Relaxed structures: USb2O6

One point defect at a time was put into USb2O6: O vacancy (next to 1 U); O vacancy (next to 1 Sb); Sb vacancy. The perfect cell has 36 atoms. In each cell the atoms and the lattice relaxed.

USb2O6 (C2/m), relaxed in rVV10:
{"group": "C2/m", "cell": {"a": 13.576, "b": 4.031, "c": 5.21, "beta": 105.27}, "sites": [["O", "4i", 0.0633, 0.5, 0.8636], ["O", "4i", 0.0901, 0, 0.3381], ["O", "4i", 0.1933, 0, 0.9041], ["Sb", "4i", 0.1892, 0.5, 0.7323], ["U", "2a", 0, 0, 0]]}

A neutral O vacancy (next to 1 U) in USb2O6 (C2/m), 36-atom cell, spin-polarized, relaxed in rVV10:
35
Lattice="-5.4188 2.002 -4.9535 -0.0015 8.026 0.0088 8.0987 1.9995 -5.1697" pbc="T T T"
O 1.736 5.883 -9.289
O 1.753 10.15 -9.273
O 3.474 8.011 -8.428
O 0.621 4.007 -6.776
O 0.533 8.021 -6.734
Sb -2.51 4.004 -6.361
Sb 4.284 6.028 -6.433
Sb -2.535 8.021 -6.381
Sb 4.241 10.018 -6.44
O 2.419 6.056 -5.709
O 2.388 9.99 -5.694
O 4.088 4.027 -5.577
O 4.23 8.01 -5.622
O -2.77 6.012 -5.482
O -2.723 10.024 -5.471
U 1.34 4.012 -5.037
U -5.408 6.008 -4.953
U 1.313 8.015 -5.032
O 5.508 6.007 -4.663
O 5.32 2.01 -4.637
O -1.405 4.01 -4.553
O -1.459 8.013 -4.549
O 0.283 1.983 -4.323
O 0.282 6.028 -4.35
Sb -1.589 1.976 -3.654
Sb 5.226 3.993 -3.744
Sb -1.6 6.021 -3.657
Sb 5.251 8.039 -3.739
O 2.144 8.013 -3.353
O 2.107 4.014 -3.333
O -1.012 8.057 -1.817
O -0.79 3.989 -1.687
O 0.996 1.951 -0.769
O 0.972 6.072 -0.793
U -0.04 8.031 -0.14

A neutral O vacancy (next to 1 Sb) in USb2O6 (C2/m), 36-atom cell, relaxed in rVV10:
35
Lattice="-5.3301 2.0401 -4.9667 0.0005 8.1512 -0.0042 7.9512 2.0409 -5.1613" pbc="T T T"
U 2.594 4.081 -10.107
O 1.586 6.125 -9.437
O 1.602 10.188 -9.391
O 3.382 4.117 -8.43
O 3.395 8.123 -8.426
O 0.563 4.105 -6.828
O 0.565 8.127 -6.828
Sb 4.189 6.091 -6.485
Sb -2.446 4.057 -6.38
Sb -2.45 8.177 -6.363
Sb 4.072 10.2 -6.421
O 2.311 6.115 -5.787
O 3.936 4.08 -5.59
O -4.287 8.193 -5.606
O 3.95 8.15 -5.603
O 2.186 10.191 -5.616
O -2.656 6.117 -5.489
O -2.483 10.194 -5.52
U 1.281 4.136 -5.097
U 1.292 8.095 -5.1
U -5.317 6.117 -4.957
O 5.208 2.041 -4.628
O -1.246 4.113 -4.58
O 5.238 6.114 -4.646
O -1.244 8.122 -4.595
O 0.344 6.121 -4.296
Sb -1.212 2.045 -3.763
Sb 5.055 4.083 -3.765
Sb 5.048 8.147 -3.78
Sb -1.552 6.12 -3.676
O 1.943 3.987 -3.358
O 1.946 8.245 -3.35
O -0.751 4.126 -1.68
O -0.825 8.103 -1.664
O 1.02 2.002 -0.706

A neutral O vacancy (next to 1 Sb) in USb2O6 (C2/m), 36-atom cell, relaxed in r2SCAN+D3(BJ):
35
Lattice="-5.3921 2.0117 -4.9718 0.0001 8.0383 -0.0035 7.8663 2.0118 -4.9766" pbc="T T T"
U 2.443 4.023 -9.91
U 2.485 8.045 -9.926
O 3.178 8.006 -8.256
O 3.155 4.062 -8.249
O 0.53 4.042 -6.711
O 0.537 8.018 -6.712
Sb -2.506 4.002 -6.286
Sb 4.112 6.009 -6.307
Sb -2.511 8.063 -6.274
Sb 4.008 10.058 -6.255
O -4.322 3.985 -5.575
O 2.268 6.029 -5.649
O 3.891 4.022 -5.462
O 3.905 8.037 -5.476
O -4.299 8.08 -5.506
O 2.163 10.049 -5.502
O -2.508 10.053 -5.485
O -2.686 6.032 -5.45
U 1.203 4.072 -5.017
U 1.212 7.988 -5.017
O -1.344 8.006 -4.552
O 5.087 2.012 -4.491
O -1.352 4.059 -4.539
O 5.106 6.029 -4.502
O 6.779 4.031 -4.361
O 0.226 6.034 -4.289
O 6.794 8.031 -4.313
Sb -1.276 2.015 -3.773
Sb 4.954 4.026 -3.678
Sb -1.627 6.035 -3.681
Sb 4.947 8.033 -3.689
O 1.826 3.955 -3.314
O 1.828 8.106 -3.305
O -0.682 4.075 -1.645
O -0.743 7.986 -1.629
